Relaxed structures: Ti6PdBi

One point defect at a time was put into Ti6PdBi: Ti vacancy; Pd vacancy; Bi vacancy. The perfect cell has 32 atoms. Its lattice was held, and the atoms relaxed.

Ti6PdBi (Pm-3), relaxed in r2SCAN:
{"group": "Pm-3", "cell": {"a": 5.162}, "sites": [["Bi", "1b", 0.5, 0.5, 0.5], ["Pd", "1a", 0, 0, 0], ["Ti", "6g", 0, 0.239, 0.5]]}

Ti6PdBi (Pm-3), relaxed in PBEsol:
{"group": "Pm-3", "cell": {"a": 5.114}, "sites": [["Bi", "1b", 0.5, 0.5, 0.5], ["Pd", "1a", 0, 0, 0], ["Ti", "6g", 0, 0.2386, 0.5]]}

A neutral Ti vacancy in Ti6PdBi (Pm-3), 32-atom cell, relaxed in r2SCAN:
{"group": "Imm2", "cell": {"a": 10.323, "b": 10.323, "c": 10.323}, "sites": [["Bi", "4d", 0, 0.2461, 0.0031], ["Bi", "4d", 0, 0.2466, 0.4979], ["Pd", "4c", 0.2462, 0.5, 0.7504], ["Pd", "4c", 0.2485, 0, 0.75], ["Ti", "2a", 0, 0, 0.3449], ["Ti", "2a", 0, 0, 0.6278], ["Ti", "2a", 0, 0, 0.8821], ["Ti", "2b", 0, 0.5, 0.128], ["Ti", "2b", 0, 0.5, 0.3701], ["Ti", "2b", 0, 0.5, 0.6314], ["Ti", "2b", 0, 0.5, 0.8695], ["Ti", "8e", 0.1296, 0.2432, 0.7515], ["Ti", "8e", 0.1326, 0.2526, 0.2498], ["Ti", "8e", 0.2461, 0.3805, 0.5023], ["Ti", "8e", 0.2489, 0.1201, 0.4996]]}

A neutral Ti vacancy in Ti6PdBi (Pm-3), 32-atom cell, relaxed in PBEsol:
{"group": "Imm2", "cell": {"a": 10.227, "b": 10.227, "c": 10.227}, "sites": [["Bi", "4d", 0, 0.2452, 0.004], ["Bi", "4d", 0, 0.2463, 0.4978], ["Pd", "4c", 0.2462, 0.5, 0.7502], ["Pd", "4c", 0.2483, 0, 0.7501], ["Ti", "2a", 0, 0, 0.3437], ["Ti", "2a", 0, 0, 0.628], ["Ti", "2a", 0, 0, 0.8805], ["Ti", "2b", 0, 0.5, 0.128], ["Ti", "2b", 0, 0.5, 0.3702], ["Ti", "2b", 0, 0.5, 0.631], ["Ti", "2b", 0, 0.5, 0.8694], ["Ti", "8e", 0.1294, 0.2436, 0.7514], ["Ti", "8e", 0.1333, 0.2534, 0.2502], ["Ti", "8e", 0.2459, 0.3805, 0.5021], ["Ti", "8e", 0.2495, 0.12, 0.4999]]}

A neutral Pd vacancy in Ti6PdBi (Pm-3), 32-atom cell, relaxed in r2SCAN:
{"group": "Im-3", "cell": {"a": 10.323}, "sites": [["Bi", "8c", 0.25, 0.25, 0.25], ["Pd", "6b", 0, 0, 0.5], ["Ti", "24g", 0, 0.1198, 0.2556], ["Ti", "24g", 0, 0.3789, 0.2511]]}

A neutral Pd vacancy in Ti6PdBi (Pm-3), 32-atom cell, relaxed in PBEsol:
{"group": "Im-3", "cell": {"a": 10.227}, "sites": [["Bi", "8c", 0.25, 0.25, 0.25], ["Pd", "6b", 0, 0, 0.5], ["Ti", "24g", 0, 0.1197, 0.2549], ["Ti", "24g", 0, 0.3793, 0.2513]]}

A neutral Bi vacancy in Ti6PdBi (Pm-3), 32-atom cell, relaxed in r2SCAN:
{"group": "Im-3", "cell": {"a": 10.323}, "sites": [["Bi", "6b", 0, 0, 0.5], ["Pd", "8c", 0.25, 0.25, 0.25], ["Ti", "24g", 0, 0.2458, 0.129], ["Ti", "24g", 0, 0.2502, 0.369]]}

A neutral Bi vacancy in Ti6PdBi (Pm-3), 32-atom cell, relaxed in PBEsol:
{"group": "Im-3", "cell": {"a": 10.227}, "sites": [["Bi", "6b", 0, 0, 0.5], ["Pd", "8c", 0.25, 0.25, 0.25], ["Ti", "24g", 0, 0.2449, 0.1286], ["Ti", "24g", 0, 0.2505, 0.3688]]}
